Relaxed structures: YNi11Si

One point defect at a time was put into YNi11Si: Ni vacancy (next to 8 Ni and 2 Si); Y-on-Ni antisite (next to 12 Ni, 1 Si and 1 Y). The perfect cell has 26 atoms. Its lattice was held, and the atoms relaxed.

YNi11Si (C2/m), spin-polarized, relaxed in r2SCAN:
{"group": "C2/m", "cell": {"a": 4.621, "b": 11.499, "c": 6.157, "beta": 110.21}, "sites": [["Ni", "2c", 0, 0, 0.5], ["Ni", "4e", 0.25, 0.25, 0], ["Ni", "8j", 0.1029, 0.3877, 0.2287], ["Ni", "8j", 0.1666, 0.1779, 0.3537], ["Si", "2d", 0, 0.5, 0.5], ["Y", "2a", 0, 0, 0]]}

A neutral Ni vacancy (next to 8 Ni and 2 Si) in YNi11Si (C2/m), 26-atom cell, spin-polarized, relaxed in r2SCAN:
25
Lattice="-2.3105 -5.7494 -0.0028 -2.4874 0 -5.7811 6.7545 0 -5.7699" pbc="T T T"
Ni 1.974 -3.72 -9.492
Ni 4.282 -2.012 -9.508
Si 5.448 -0.003 -8.696
Si -1.357 -5.746 -8.633
Ni -0.192 -3.738 -7.821
Ni 2.116 -2.03 -7.837
Ni 2.102 -4.472 -7.155
Ni 4.389 -1.273 -7.166
Ni -2.481 -4.457 -7.103
Ni -0.146 -1.294 -7.093
Y 4.427 -5.742 -5.805
Ni -1.332 -2.875 -5.78
Ni 0.988 -2.901 -5.767
Ni 3.289 -2.875 -5.774
Ni 5.589 -2.848 -5.781
Y 2.151 -0.007 -5.743
Ni -2.518 -4.456 -4.467
Ni -0.183 -1.292 -4.457
Ni 2.189 -4.476 -4.383
Ni 4.475 -1.278 -4.393
Ni -0.142 -3.709 -3.731
Ni 2.178 -2.057 -3.712
Ni 1.067 0 -2.888
Ni -2.355 -3.692 -2.066
Ni -0.035 -2.041 -2.048

A neutral Ni vacancy (next to 8 Ni and 2 Si) in YNi11Si (C2/m), 26-atom cell, spin-polarized, relaxed in PBEsol:
25
Lattice="-2.303 -5.7049 0.0027 -2.4655 0 -5.7288 6.7463 0 -5.7398" pbc="T T T"
Ni 1.991 -3.696 -9.425
Ni 4.276 -1.98 -9.443
Si 5.432 0 -8.652
Si 0.989 0 -8.55
Ni -0.157 -3.725 -7.757
Ni 2.128 -2.008 -7.775
Ni 2.105 -4.45 -7.082
Ni 4.38 -1.244 -7.101
Ni -2.462 -4.43 -7.03
Ni -0.142 -1.278 -7.023
Ni 5.584 -2.822 -5.757
Ni -1.314 -2.852 -5.73
Ni 0.999 -2.883 -5.715
Ni 3.292 -2.852 -5.736
Y 2.153 -0.009 -5.694
Ni 2.204 -4.461 -4.371
Ni -2.486 -4.427 -4.437
Ni -0.166 -1.275 -4.43
Ni 4.479 -1.255 -4.389
Ni -0.127 -3.694 -3.694
Ni 2.188 -2.034 -3.682
Ni 1.07 0 -2.867
Ni -2.351 -3.671 -2.05
Ni -0.035 -2.011 -2.037
Y -2.315 -5.696 -0.038

A neutral Y-on-Ni antisite (next to 12 Ni, 1 Si and 1 Y) in YNi11Si (C2/m), 26-atom cell, spin-polarized, relaxed in r2SCAN:
26
Lattice="-2.3105 -5.7494 -0.0028 -2.4874 0 -5.7811 6.7545 0 -5.7699" pbc="T T T"
Ni 4.144 -2.044 -9.6
Ni 1.973 -3.697 -9.49
Si 0.958 -0.109 -8.656
Ni 3.228 -0.017 -8.698
Ni 4.169 -3.754 -7.87
Ni 2.141 -2.057 -7.856
Ni -0.125 -3.782 -7.817
Ni -0.151 -1.417 -7.191
Ni 4.428 -1.382 -7.187
Ni 2.079 -4.541 -7.039
Ni -2.431 -4.79 -6.868
Ni -1.334 -2.937 -5.834
Ni 0.985 -2.862 -5.791
Ni 3.275 -2.899 -5.798
Y 2.211 -0.065 -5.793
Y 4.358 -5.6 -5.689
Ni -0.227 -1.021 -4.801
Ni 4.482 -1.274 -4.583
Ni -2.527 -4.412 -4.451
Ni 2.115 -4.464 -4.436
Ni 2.353 -2.08 -3.757
Y -0.176 -3.299 -3.351
Ni 1.12 -0.067 -2.982
Si -1.213 -0.069 -2.916
Ni 0.015 -1.641 -1.634
Ni -1.173 -2.963 -0.101

A neutral Y-on-Ni antisite (next to 12 Ni, 1 Si and 1 Y) in YNi11Si (C2/m), 26-atom cell, spin-polarized, relaxed in PBEsol:
26
Lattice="-2.303 -5.7049 0.0027 -2.4655 0 -5.7288 6.7463 0 -5.7398" pbc="T T T"
Ni 4.177 -2.018 -9.532
Ni 1.992 -3.669 -9.424
Si 0.98 -0.114 -8.581
Ni 3.237 -0.015 -8.637
Ni -0.122 -3.763 -7.752
Ni 4.201 -3.729 -7.807
Ni 2.154 -2.04 -7.791
Ni -0.146 -1.409 -7.135
Ni 4.427 -1.357 -7.121
Ni 2.089 -4.509 -6.983
Ni -2.418 -4.753 -6.807
Ni -1.317 -2.913 -5.783
Ni 3.283 -2.878 -5.757
Y 2.215 -0.065 -5.755
Y 4.358 -5.561 -5.654
Ni 0.999 -2.838 -5.745
Ni -0.213 -1.014 -4.758
Ni 4.481 -1.257 -4.555
Ni -2.501 -4.376 -4.406
Ni 2.119 -4.435 -4.417
Ni 2.337 -2.057 -3.737
Y -0.16 -3.289 -3.342
Ni 1.123 -0.061 -2.963
Si -1.211 -0.055 -2.89
Ni 0.009 -1.639 -1.639
Ni -1.171 -2.941 -0.094
